Tetragonal Ni2PdGe from first principles

Ni2PdGe was modelled from Ni2CuGe (P4/mmm) by replacing Cu by Pd.

Our DFT code relaxed the cell in r2SCAN, with our DFT code's soft PAW datasets, plane waves to 500 eV, Gaussian smearing of 0.1 eV. A copy was also relaxed with the hybrid HSE06 (our DFT code), PBEsol (our DFT code) and the machine-learned potential MACE-MPA-0.

Computing times, on virtual CPUs of a shared AMD EPYC server
Method | k-points | One run
r2SCAN (our DFT code) | 10×10×11 | 41 s on 1 CPU
PBEsol (our DFT code) | 10×10×11 | 27 s on 1 CPU
r2SCAN+rVV10 (our DFT code) | 10×10×11 | 30 s on 1 CPU
HSE06 (our DFT code) | 8×8×9 | 53 s on 4 CPUs
MACE-MPA-0 | n/a | under 1 s on 1 CPU
One run is the wall time to compute the 4-atom cell from scratch, at fixed geometry with those k-points, plus any analysis of its bands, orbitals and charges, which differs between methods.

A machine-learned potential finds that this structure, once disturbed, distorts and gains at least 12 meV per atom. The properties listed below are for a state with no moment on Ni. HSE06 tends to make a metal's bands too wide and its moments too large, so a GGA is often nearer to measurement. The density of states is a broadened average over interpolated bands, and can be 20% or more from the value at the Fermi level itself.

Property | r2SCAN | HSE06 | PBEsol | MACE-MPA-0
Formation energy (eV/atom) | −0.217 | −0.282 | −0.316 | −0.261
Volume per atom (Å³) | 12.33 | 12.29 | 12.18 | 12.70
Bulk modulus (GPa) | n/a | n/a | 207 | 183
Density of states at E_F (states/eV per atom) | 0.52 | 0.26 | 0.52 | n/a
Shear modulus (GPa) | n/a | n/a | 83 | 77
Debye temperature from elasticity (K) | n/a | n/a | 416 | 403
Highest phonon at Γ (cm⁻¹) | n/a | 273 | 275 | 234

It has no band gap in r2SCAN, and the states at the Fermi level are mainly Ni d. It has none in HSE06 either. r2SCAN in the program GPAW has no result, as it didn't converge within the allowed steps.

At 0 K, PBEsol finds no imaginary vibration at the zone centre, though MACE-MPA-0 finds it unstable, with imaginary vibration in a supercell of 32 atoms (down to 45i cm⁻¹).

Tetragonal, P4/mmm (No. 123), with a = 3.688 Å, c = 3.625 Å
Ni 2e (0, 1/2, 1/2)
Pd 1a (0, 0, 0)
Ge 1c (1/2, 1/2, 0)